In2GeGa2Te5 (R3m)

The starting structure is that of InTe (Fm-3m), with 2/5 of the In replaced by Ga and 1/5 of the In replaced by Ge in one ordered arrangement.

How was it computed?
Structure relaxed by PBEsol in the program VASP. Relaxed separately: the machine-learned potential PET-OMat-S.

Computing times, on virtual CPUs of a shared server
Method | k-points | One run
PBEsol (VASP) | 9×9×9 | 3.6 min on 12 CPUs
r2SCAN (VASP) | 9×9×9 | 17 min on 8 CPUs
PET-OMat-S | n/a | under 1 s on 1 CPU
One run is the wall time to compute the 10-atom cell from scratch, at fixed geometry with those k-points, plus any analysis of its bands, orbitals and charges, which differs between methods.

The density of states is a broadened average over interpolated bands, and can be 20% or more from the value at the Fermi level itself. The k-mesh alone can make changes of about 3% in the density of states, so its trend here is hardly resolved.

Where are the atoms?
data_In2GeGa2Te5
_symmetry_space_group_name_H-M 'R3m'
_symmetry_Int_Tables_number 160
_cell_length_a 4.241
_cell_length_b 4.241
_cell_length_c 51.295
_cell_angle_alpha 90
_cell_angle_beta 90
_cell_angle_gamma 120
loop_
_atom_site_label
_atom_site_fract_x
_atom_site_fract_y
_atom_site_fract_z
Ga1 0 0 0.9995
Ga2 0 0 0.604
Ge1 0 0 0.3961
In1 0 0 0.2027
In2 0 0 0.7976
Te1 0 0 0.3003
Te2 0 0 0.9034
Te3 0 0 0.5009
Te4 0 0 0.0967
Te5 0 0 0.6988

What does the calculation predict?
Property | PBEsol | PET-OMat-S
Formation energy (eV/atom) | −0.209 | −0.217
Volume per atom (Å³) | 26.63 | 28.40
Bulk modulus (GPa) | n/a | 40
Density of states at E_F (states/eV per atom) | 0.40 | n/a

It has no band gap in PBEsol.

What is known of its stability?
At 0 K, PET-OMat-S finds no imaginary vibration in a supercell of 40 atoms.